Relaxed structures: PdCo2RuGe2

Hydrostatic pressure was applied to PdCo2RuGe2. The atoms and the lattice relaxed at each pressure.

PdCo2RuGe2 (P-6m2), at 5 GPa, spin-polarized, relaxed in PBE (Quantum ESPRESSO):
{"group": "P-6m2", "cell": {"a": 4.203, "c": 5.148}, "sites": [["Co", "2g", 0, 0, 0.2459], ["Ge", "1c", "1/3", "2/3", 0], ["Ge", "1f", "2/3", "1/3", 0.5], ["Pd", "1d", "1/3", "2/3", 0.5], ["Ru", "1e", "2/3", "1/3", 0]]}

PdCo2RuGe2 (P-6m2), at 10 GPa, spin-polarized, relaxed in PBE (Quantum ESPRESSO):
{"group": "P-6m2", "cell": {"a": 4.17, "c": 5.103}, "sites": [["Co", "2g", 0, 0, 0.2459], ["Ge", "1c", "1/3", "2/3", 0], ["Ge", "1f", "2/3", "1/3", 0.5], ["Pd", "1d", "1/3", "2/3", 0.5], ["Ru", "1e", "2/3", "1/3", 0]]}

PdCo2RuGe2 (P-6m2), at 20 GPa, spin-polarized, relaxed in PBE (Quantum ESPRESSO):
{"group": "P-6m2", "cell": {"a": 4.106, "c": 5.038}, "sites": [["Co", "2g", 0, 0, 0.2449], ["Ge", "1c", "1/3", "2/3", 0], ["Ge", "1f", "2/3", "1/3", 0.5], ["Pd", "1d", "1/3", "2/3", 0.5], ["Ru", "1e", "2/3", "1/3", 0]]}
